Relaxed structures: Zn4SeS3

Hydrostatic pressure was applied to Zn4SeS3. The atoms and the lattice relaxed at each pressure.

Zn4SeS3 (P-43m), at 5 GPa, relaxed in PBEsol (VASP):
{"group": "P-43m", "cell": {"a": 5.324}, "sites": [["S", "3c", 0, 0.5, 0.5], ["Se", "1a", 0, 0, 0], ["Zn", "4e", 0.2569, 0.2569, 0.7431]]}

Zn4SeS3 (P-43m), at 10 GPa, relaxed in PBEsol (VASP):
{"group": "P-43m", "cell": {"a": 5.242}, "sites": [["S", "3c", 0, 0.5, 0.5], ["Se", "1a", 0, 0, 0], ["Zn", "4e", 0.2571, 0.2571, 0.7429]]}

Zn4SeS3 (P-43m), at 15 GPa, relaxed in PBEsol (VASP):
{"group": "P-43m", "cell": {"a": 5.173}, "sites": [["S", "3c", 0, 0.5, 0.5], ["Se", "1a", 0, 0, 0], ["Zn", "4e", 0.2573, 0.2573, 0.7427]]}
